Relaxed structures: Cu3AsSe4

In Cu3AsSe4, one As atom in 8 was replaced by Si, P or Sb. All runs used one cell of 64 atoms, in which the atoms and the lattice relaxed.

Si substituting for As in Cu3AsSe4 (P-43m), 1 in 8, relaxed in r2SCAN:
{"group": "P-43m", "cell": {"a": 11.091}, "sites": [["As", "1b", 0.5, 0.5, 0.5], ["As", "3c", 0, 0.5, 0.5], ["As", "3d", 0, 0, 0.5], ["Cu", "12i", 0.0005, 0.2484, 0.2484], ["Cu", "12i", 0.2498, 0.2498, 0.5005], ["Se", "4e", 0.1212, 0.1212, 0.8788], ["Se", "4e", 0.3707, 0.3707, 0.3707], ["Se", "12i", 0.1285, 0.3702, 0.6298], ["Se", "12i", 0.1289, 0.1289, 0.3712], ["Si", "1a", 0, 0, 0]]}

Si substituting for As in Cu3AsSe4 (P-43m), 1 in 8, relaxed in PBEsol:
{"group": "P-43m", "cell": {"a": 11.015}, "sites": [["As", "1b", 0.5, 0.5, 0.5], ["As", "3c", 0, 0.5, 0.5], ["As", "3d", 0, 0, 0.5], ["Cu", "12i", 0.0002, 0.2484, 0.2484], ["Cu", "12i", 0.2497, 0.2497, 0.5004], ["Se", "4e", 0.1224, 0.1224, 0.8776], ["Se", "4e", 0.3697, 0.3697, 0.3697], ["Se", "12i", 0.1298, 0.369, 0.631], ["Se", "12i", 0.1301, 0.1301, 0.3699], ["Si", "1a", 0, 0, 0]]}

P substituting for As in Cu3AsSe4 (P-43m), 1 in 8, relaxed in r2SCAN:
{"group": "P-43m", "cell": {"a": 11.092}, "sites": [["As", "1b", 0.5, 0.5, 0.5], ["As", "3c", 0, 0.5, 0.5], ["As", "3d", 0, 0, 0.5], ["Cu", "12i", 0.0003, 0.2485, 0.2485], ["Cu", "12i", 0.2497, 0.2497, 0.5002], ["P", "1a", 0, 0, 0], ["Se", "4e", 0.1211, 0.1211, 0.8789], ["Se", "4e", 0.3712, 0.3712, 0.3712], ["Se", "12i", 0.1288, 0.1288, 0.3711], ["Se", "12i", 0.1292, 0.3699, 0.6301]]}

P substituting for As in Cu3AsSe4 (P-43m), 1 in 8, relaxed in PBEsol:
{"group": "P-43m", "cell": {"a": 11.017}, "sites": [["As", "1b", 0.5, 0.5, 0.5], ["As", "3c", 0, 0.5, 0.5], ["As", "3d", 0, 0, 0.5], ["Cu", "12i", 0, 0.2483, 0.7517], ["Cu", "12i", 0.2497, 0.2497, 0.5001], ["P", "1a", 0, 0, 0], ["Se", "4e", 0.1226, 0.1226, 0.8774], ["Se", "4e", 0.37, 0.37, 0.37], ["Se", "12i", 0.1301, 0.1301, 0.3698], ["Se", "12i", 0.1304, 0.3686, 0.6314]]}

Sb substituting for As in Cu3AsSe4 (P-43m), 1 in 8, relaxed in r2SCAN:
{"group": "P-43m", "cell": {"a": 11.136}, "sites": [["As", "1b", 0.5, 0.5, 0.5], ["As", "3c", 0, 0.5, 0.5], ["As", "3d", 0, 0, 0.5], ["Cu", "12i", 0.0008, 0.2525, 0.2525], ["Cu", "12i", 0.2502, 0.2502, 0.4996], ["Sb", "1a", 0, 0, 0], ["Se", "4e", 0.1355, 0.1355, 0.8645], ["Se", "4e", 0.3713, 0.3713, 0.3713], ["Se", "12i", 0.1291, 0.1291, 0.3711], ["Se", "12i", 0.1292, 0.3723, 0.6277]]}

Sb substituting for As in Cu3AsSe4 (P-43m), 1 in 8, relaxed in PBEsol:
{"group": "P-43m", "cell": {"a": 11.06}, "sites": [["As", "1b", 0.5, 0.5, 0.5], ["As", "3c", 0, 0.5, 0.5], ["As", "3d", 0, 0, 0.5], ["Cu", "12i", 0.0008, 0.2524, 0.2524], ["Cu", "12i", 0.2503, 0.2503, 0.4998], ["Sb", "1a", 0, 0, 0], ["Se", "4e", 0.137, 0.137, 0.863], ["Se", "4e", 0.37, 0.37, 0.37], ["Se", "12i", 0.1303, 0.1303, 0.37], ["Se", "12i", 0.1305, 0.371, 0.629]]}
